Relaxed structures: BeO

In BeO, a fraction x of the O atoms was replaced by Te. Every composition used one cell of 8 atoms with 4 of these sites, and the atoms and the lattice relaxed.

BeO (P42/mnm), relaxed in TM (VASP):
{"group": "P4_2/mnm", "cell": {"a": 4.61, "c": 2.691}, "sites": [["Be", "4f", 0.1734, 0.1734, 0], ["O", "4g", 0.1891, 0.8109, 0]]}

Be4TeO3 (Amm2), unstable to distortion according to a learned potential, relaxed in PBEsol (VASP):
{"group": "Amm2", "cell": {"a": 3.15, "b": 6.562, "c": 7.991}, "sites": [["Be", "2b", 0.5, 0, 0.398], ["Be", "2b", 0.5, 0, 0.675], ["Be", "4d", 0, 0.207, 0.9417], ["O", "2a", 0, 0, 0.8034], ["O", "4e", 0.5, 0.1908, 0.5174], ["Te", "2a", 0, 0, 0.2054]]}

Be4TeO3 (Amm2), unstable to distortion according to a learned potential, relaxed in TM (VASP):
{"group": "Amm2", "cell": {"a": 3.145, "b": 6.541, "c": 7.997}, "sites": [["Be", "2b", 0.5, 0, 0.3989], ["Be", "2b", 0.5, 0, 0.6753], ["Be", "4d", 0, 0.2087, 0.9397], ["O", "2a", 0, 0, 0.8031], ["O", "4e", 0.5, 0.1916, 0.5184], ["Te", "2a", 0, 0, 0.2065]]}

Be2TeO (Cmmm), unstable to distortion according to a learned potential, relaxed in PBEsol (VASP):
{"group": "Cmmm", "cell": {"a": 7.42, "b": 8.941, "c": 3.403}, "sites": [["Be", "4h", 0.2399, 0.5, 0.5], ["Be", "4i", 0, 0.1225, 0], ["O", "4g", 0.1669, 0, 0], ["Te", "4j", 0, 0.3047, 0.5]]}

Be2TeO (Cmmm), unstable to distortion according to a learned potential, relaxed in LDA (GPAW):
{"group": "Cmmm", "cell": {"a": 7.353, "b": 8.871, "c": 3.369}, "sites": [["Be", "4h", 0.2391, 0.5, 0.5], ["Be", "4i", 0, 0.1231, 0], ["O", "4g", 0.1675, 0, 0], ["Te", "4j", 0, 0.3048, 0.5]]}

Be2TeO (Cmmm), unstable to distortion according to a learned potential, relaxed in TM (VASP):
{"group": "Cmmm", "cell": {"a": 7.403, "b": 8.941, "c": 3.4}, "sites": [["Be", "4h", 0.2379, 0.5, 0.5], ["Be", "4i", 0, 0.1226, 0], ["O", "4g", 0.1674, 0, 0], ["Te", "4j", 0, 0.3044, 0.5]]}

Be4Te3O (Amm2), unstable to distortion according to a learned potential, relaxed in PBEsol (VASP):
{"group": "Amm2", "cell": {"a": 3.759, "b": 9.099, "c": 8.656}, "sites": [["Be", "2b", 0.5, 0, 0.3403], ["Be", "2b", 0.5, 0, 0.7248], ["Be", "4d", 0, 0.1343, 0.9523], ["O", "2a", 0, 0, 0.8217], ["Te", "2a", 0, 0, 0.1909], ["Te", "4e", 0.5, 0.2031, 0.5088]]}

Be4Te3O (Amm2), unstable to distortion according to a learned potential, relaxed in TM (VASP):
{"group": "Amm2", "cell": {"a": 3.756, "b": 9.091, "c": 8.615}, "sites": [["Be", "2b", 0.5, 0, 0.3415], ["Be", "2b", 0.5, 0, 0.722], ["Be", "4d", 0, 0.1341, 0.9525], ["O", "2a", 0, 0, 0.8205], ["Te", "2a", 0, 0, 0.1917], ["Te", "4e", 0.5, 0.2035, 0.5097]]}

BeTe (P42/mnm), relaxed in TM (VASP):
{"group": "P4_2/mnm", "cell": {"a": 6.807, "c": 3.985}, "sites": [["Be", "4f", 0.1687, 0.1687, 0], ["Te", "4g", 0.1908, 0.8092, 0]]}
